Relaxed structures: Ca2MgAg3

Films of Ca2MgAg3 with (10-10) faces were cut to different thicknesses. Each has the bulk's composition, and bare surfaces. Indices refer to the conventional cell of the ordered crystal (P-3m1). On the cubic axes of the simpler crystal in which Mg and Ca aren't told apart, (10-10) is of the type {211}. The in-plane lattice was held at the bulk's, and all atoms relaxed.

Ca2MgAg3 (P-3m1), relaxed in r2SCAN+rVV10:
{"group": "P-3m1", "cell": {"a": 5.044, "c": 12.194}, "sites": [["Ag", "2c", 0, 0, 0.2563], ["Ag", "2d", "1/3", "2/3", 0.4262], ["Ag", "2d", "1/3", "2/3", 0.9042], ["Ca", "1a", 0, 0, 0], ["Ca", "1b", 0, 0, 0.5], ["Ca", "2d", "1/3", "2/3", 0.1782], ["Mg", "2d", "1/3", "2/3", 0.664]]}

The (10-10) surface of Ca2MgAg3 (P-3m1), 4.3 Å film, relaxed in r2SCAN:
12
Lattice="5.0747 0 0 0 12.2739 0 0 0 15.8932" pbc="T T F"
Ca 0 2.304 6.235
Ag 0 5.4 6.638
Mg 0 8.311 6.818
Ag 0 11.105 6.943
Ag 2.537 9.284 7.821
Ca 2.537 0 7.947
Ca 2.537 6.137 7.947
Ag 2.537 2.99 8.072
Ag 0 1.169 8.95
Mg 0 3.963 9.076
Ag 0 6.874 9.256
Ca 0 9.97 9.658

The (10-10) surface of Ca2MgAg3 (P-3m1), 4.3 Å film, relaxed in PBEsol:
12
Lattice="5.0188 0 0 0 12.1389 0 0 0 15.8932" pbc="T T F"
Ca 0 2.266 6.252
Ag 0 5.313 6.659
Mg 0 8.209 6.805
Ag 0 10.974 6.961
Ag 2.509 9.182 7.823
Ca 2.509 0 7.947
Ca 2.509 6.069 7.947
Ag 2.509 2.957 8.07
Ag 0 1.164 8.932
Mg 0 3.93 9.088
Ag 0 6.826 9.235
Ca 0 9.873 9.641

The (10-10) surface of Ca2MgAg3 (P-3m1), 8.7 Å film, relaxed in r2SCAN:
24
Lattice="5.0747 0 0 0 12.2739 0 0 0 20.2329" pbc="T T F"
Mg 0 8.436 6.281
Ca 0 2.493 6.445
Ag 0 11.319 6.592
Ag 2.537 9.695 6.867
Ag 0 5.527 6.955
Ca 2.537 6.745 7.795
Ca 2.537 0.24 7.961
Ag 2.537 3.536 8.059
Ca 0 9.989 9.23
Mg 0 4.09 9.348
Ag 0 1.116 9.381
Ag 0 6.932 9.761
Ag 2.537 5.342 10.472
Mg 2.537 8.183 10.885
Ag 2.537 11.158 10.852
Ca 2.537 2.285 11.003
Ag 0 8.738 12.174
Ca 0 12.034 12.272
Ca 0 5.529 12.438
Ag 2.537 6.747 13.278
Ag 0 2.579 13.366
Ag 2.537 0.955 13.641
Ca 2.537 9.781 13.788
Mg 2.537 3.837 13.952

The (10-10) surface of Ca2MgAg3 (P-3m1), 8.7 Å film, relaxed in PBEsol:
24
Lattice="5.0188 0 0 0 12.1389 0 0 0 20.2329" pbc="T T F"
Mg 0 8.337 6.348
Ca 0 2.455 6.494
Ag 0 11.204 6.64
Ag 0 5.426 7.043
Ag 2.509 9.61 6.954
Ca 2.509 6.677 7.817
Ca 2.509 0.272 7.962
Ag 2.509 3.538 8.068
Ca 0 9.898 9.246
Ag 0 1.043 9.418
Mg 0 3.998 9.403
Ag 0 6.848 9.745
Ag 2.509 5.291 10.488
Mg 2.509 8.141 10.83
Ag 2.509 11.096 10.815
Ca 2.509 2.241 10.987
Ag 0 8.601 12.165
Ca 0 11.867 12.271
Ca 0 5.462 12.416
Ag 2.509 6.713 13.19
Ag 0 2.529 13.279
Ag 2.509 0.934 13.593
Ca 2.509 9.684 13.739
Mg 2.509 3.801 13.885

The (10-10) surface of Ca2MgAg3 (P-3m1), 13.0 Å film, relaxed in r2SCAN:
36
Lattice="5.0747 0 0 0 12.2739 0 0 0 24.5727" pbc="T T F"
Mg 0 8.453 6.241
Ca 0 2.542 6.44
Ag 0 11.343 6.465
Ag 2.537 9.72 6.763
Ag 0 5.491 7.058
Ca 2.537 0.26 7.828
Ca 2.537 6.811 7.758
Ag 2.537 3.623 7.996
Ca 0 10.083 9.146
Ag 0 1.1 9.313
Mg 0 4.08 9.509
Ag 0 7.029 9.528
Ag 2.537 5.37 10.449
Ca 2.537 2.233 10.839
Ag 2.537 11.176 10.765
Mg 2.537 8.208 10.932
Ag 0 9.157 12.061
Ca 0 0 12.286
Ca 0 6.137 12.286
Ag 0 3.117 12.512
Mg 2.537 4.066 13.64
Ca 2.537 10.041 13.734
Ag 2.537 1.098 13.807
Ag 2.537 6.904 14.124
Ag 0 5.245 15.044
Mg 0 8.194 15.064
Ag 0 11.174 15.26
Ca 0 2.191 15.427
Ag 2.537 8.651 16.576
Ca 2.537 12.014 16.744
Ca 2.537 5.463 16.815
Ag 0 6.783 17.514
Ag 2.537 2.553 17.81
Ag 0 0.931 18.108
Ca 0 9.732 18.133
Mg 0 3.821 18.332

The (10-10) surface of Ca2MgAg3 (P-3m1), 13.0 Å film, relaxed in PBEsol:
36
Lattice="5.0188 0 0 0 12.1389 0 0 0 24.5727" pbc="T T F"
Mg 0 8.358 6.304
Ca 0 2.502 6.493
Ag 0 11.233 6.528
Ag 2.509 9.638 6.84
Ag 0 5.404 7.133
Ca 2.509 6.745 7.802
Ca 2.509 0.279 7.87
Ag 2.509 3.603 8.036
Ca 0 9.982 9.168
Ag 0 1.077 9.342
Mg 0 4.019 9.561
Ag 0 6.953 9.554
Ag 2.509 5.3 10.474
Ag 2.509 11.057 10.774
Ca 2.509 2.192 10.86
Mg 2.509 8.112 10.946
Ag 0 9.06 12.053
Ca 0 0 12.286
Ca 0 6.069 12.286
Ag 0 3.079 12.519
Mg 2.509 4.027 13.627
Ca 2.509 9.947 13.713
Ag 2.509 1.082 13.798
Ag 2.509 6.839 14.099
Ag 0 5.186 15.019
Mg 0 8.12 15.012
Ag 0 11.062 15.231
Ca 0 2.157 15.405
Ag 2.509 8.536 16.536
Ca 2.509 11.86 16.702
Ca 2.509 5.394 16.77
Ag 0 6.735 17.439
Ag 2.509 2.501 17.732
Ag 0 0.906 18.045
Ca 0 9.637 18.08
Mg 0 3.781 18.269

The (10-10) surface of Ca2MgAg3 (P-3m1), 13.0 Å film, relaxed in r2SCAN+rVV10:
36
Lattice="5.0433 0 0 0 12.1969 0 0 0 24.5727" pbc="T T F"
Mg 0 8.402 6.239
Ca 0 2.529 6.442
Ag 0 11.285 6.494
Ag 2.522 9.674 6.806
Ag 0 5.45 7.102
Ca 2.522 0.277 7.847
Ca 2.522 6.78 7.779
Ag 2.522 3.612 8.02
Ca 0 10.015 9.152
Ag 0 1.079 9.331
Mg 0 4.037 9.532
Ag 0 6.98 9.55
Ag 2.522 5.333 10.462
Ag 2.522 11.113 10.761
Ca 2.522 2.212 10.853
Mg 2.522 8.159 10.937
Ag 0 9.101 12.054
Ca 0 0 12.286
Ca 0 6.098 12.286
Ag 0 3.096 12.518
Mg 2.522 4.038 13.636
Ca 2.522 9.985 13.72
Ag 2.522 1.083 13.812
Ag 2.522 6.864 14.111
Ag 0 5.217 15.022
Mg 0 8.16 15.041
Ag 0 11.118 15.242
Ca 0 2.182 15.421
Ag 2.522 8.585 16.553
Ca 2.522 11.92 16.725
Ca 2.522 5.417 16.794
Ag 0 6.747 17.471
Ag 2.522 2.523 17.767
Ag 0 0.912 18.079
Ca 0 9.668 18.131
Mg 0 3.794 18.334
